Crystal record: Mg5ScPd3Zn3 (Imm2)

This crystal was derived from Sc2PdZn (Fm-3m) by replacing 83.3% of the Sc by Mg in an ordered pattern.

Method
r2SCAN: meta-GGA DFT, gave the structure
HSE06: hybrid DFT, at the r2SCAN geometry
HISS: hybrid DFT, at the r2SCAN geometry

Computing times, on virtual CPUs of a shared Intel Xeon server
Method | k-points | One run
r2SCAN | 10×10×10 | 2.3 min on 6 CPUs
r2SCAN+SOC | 10×10×10 | 5.1 min on 8 CPUs
HSE06 | 10×10×10 | 5.5 min on 16 CPUs
HISS | 10×10×10 | 4.1 min on 16 CPUs
One run is the wall time to compute the 12-atom cell from scratch, at fixed geometry with those k-points, plus any analysis of its bands, orbitals and charges, which differs between methods.

HSE06 tends to make a metal's bands too wide and its moments too large, so a GGA is often nearer to measurement. HISS tends to make a metal's bands too wide and its moments too large, so a GGA is often nearer to measurement. HISS is a doubly range-separated hybrid on PBE, with exact exchange only at middle range. The density of states is a broadened average over interpolated bands, and can be 20% or more from the value at the Fermi level itself.

Structure
data_Mg5ScPd3Zn3
_symmetry_space_group_name_H-M 'Imm2'
_symmetry_Int_Tables_number 44
_cell_length_a 4.571
_cell_length_b 13.658
_cell_length_c 6.431
_cell_angle_alpha 90
_cell_angle_beta 90
_cell_angle_gamma 90
loop_
_atom_site_label
_atom_site_fract_x
_atom_site_fract_y
_atom_site_fract_z
Mg1 0 0.1666 0.2494
Mg2 0 0.5 0.2516
Mg3 0 0.1667 0.75
Sc1 0.5 0 0.2509
Zn1 0 0.3315 0.4956
Zn2 0 0 0.506
Pd1 0 0.3355 0.9979
Pd2 0 0 0.0057

Properties
Property | Method and value
Formation energy (eV/atom) | r2SCAN gives −0.451
Volume per atom (Å³) | r2SCAN gives 16.73
Density of states within 0.4 eV of E_F (states/eV per atom) | r2SCAN gives 0.37, HSE06 gives 0.32, HISS gives 0.31

It has no band gap in r2SCAN. It has none in HSE06 or HISS either.

Stability
Its r2SCAN energy of mixing from Sc2PdZn and Mg2PdZn in the Fm-3m structure is +6 meV/atom.